Computed properties of NiGeN2 (P63/mmc)

This crystal was modelled from CoCN2 (P63/mmc) by replacing C by Ge, then replacing Co by Fe, then replacing Fe by Ni.

How was it computed?
Our DFT code relaxed the cell in r2SCAN, with our DFT code's soft PAW datasets, plane waves to 500 eV, Gaussian smearing of 0.1 eV. A copy was also relaxed with the hybrid HSE06 (our DFT code) and PBEsol (our DFT code).

Computing times, on virtual CPUs of a shared AMD EPYC server
Method | k-points | One run
r2SCAN (our DFT code) | 15×15×3 | 28 s on 1 CPU
PBEsol (our DFT code) | 15×15×3 | 17 s on 1 CPU
OFR2 (VASP) | 15×15×3 | not given
SCAN (VASP) | 15×15×3 | not given
HSE06 (our DFT code) | 14×14×3 | 36 s on 6 CPUs
PBEsol+DMFT (w2dynamics) | 20×20×4 | not given
One run is the wall time to compute the 8-atom cell from scratch, at fixed geometry with those k-points, plus any analysis of its bands, orbitals and charges, which differs between methods. DMFT's k-points and times are for primitive cells, which can have fewer atoms, and one run covers its bands and all the iterations of its loop.

A machine-learned potential finds that this structure, once disturbed, distorts and gains at least 12 meV per atom. The properties listed below are for a state with no moment on Ni. HSE06 tends to make a metal's bands too wide and its moments too large, so a GGA is often nearer to measurement. The density of states is a broadened average over interpolated bands, and can be 20% or more from the value at the Fermi level itself.

Where are the atoms?
The crystal is hexagonal (P63/mmc). Its primitive cell in extended XYZ format, in Å:
8
Lattice="2.89 0 0 -1.445 2.5028 0 0 0 11.3563" pbc="T T T"
Ge 0 1.669 2.839
Ge 1.445 0.834 8.517
N 0 1.669 0.947
N 1.445 0.834 10.409
N 1.445 0.834 6.625
N 0 1.669 4.731
Ni 0 0 0
Ni 0 0 5.678

What does the calculation predict?
Formation energy (eV/atom): r2SCAN gives 0.481, HSE06 gives 0.646, PBEsol gives 0.427
Volume per atom (Å³): r2SCAN gives 10.27, HSE06 gives 10.10, PBEsol gives 10.25
Bulk modulus (GPa): PBEsol gives 194
Density of states at E_F (states/eV per atom): r2SCAN gives 0.29, HSE06 gives 0.18, PBEsol gives 0.31

It has no band gap in r2SCAN, and the states at the Fermi level are mainly N p, Ni d and Ge p. It has none in HSE06 either. Local-orbital LDA in the program CP2K disagrees on the formation energy, giving 0.189 eV/atom. Dynamical mean-field theory (PBEsol+DMFT in w2dynamics; U = 8.9 eV and J = 0.93 eV on Ni d; a static U of 6 eV on N p) describes the paramagnet at 600 K. Such results depend on U and J, and some true Mott insulators stay metals. The paramagnet is a Fermi liquid. It has a mass enhancement of 1.1 and no large unscreened d moment.

What is known of its stability?
At 0 K, r2SCAN finds no imaginary vibration at the zone centre, though the machine-learned potential PET-OMat-S finds it unstable, with imaginary vibration in a supercell of 32 atoms (down to 57i cm⁻¹). In r2SCAN it is unstable against its elements.